Relaxed structures: Hg2SSe

Films of Hg2SSe with (11-20) faces were cut to different thicknesses. Each has the bulk's composition, and bare surfaces. The in-plane lattice was held at the bulk's, and all atoms relaxed.

The (11-20) surface of Hg2SSe (P3m1), 8.5 Å film, relaxed in PBEsol (GPAW):
16
Lattice="6.9632 0 0 0 7.3682 0 0 0 19.3812" pbc="T T F"
Se 4.41 6.244 6.19
S 0.931 3.642 6.455
Hg 3.285 4.097 7.073
Hg 6.77 5.756 7.093
Hg 3.463 0.001 8.355
Hg 0.124 2.394 8.469
S 0.919 7.335 8.707
Se 4.414 2.459 8.757
Se 4.414 6.144 10.624
S 0.919 3.651 10.674
Hg 0.124 6.078 10.912
Hg 3.463 3.685 11.026
Hg 3.285 0.413 12.308
Hg 6.77 2.072 12.288
S 0.931 7.326 12.926
Se 4.41 2.56 13.191
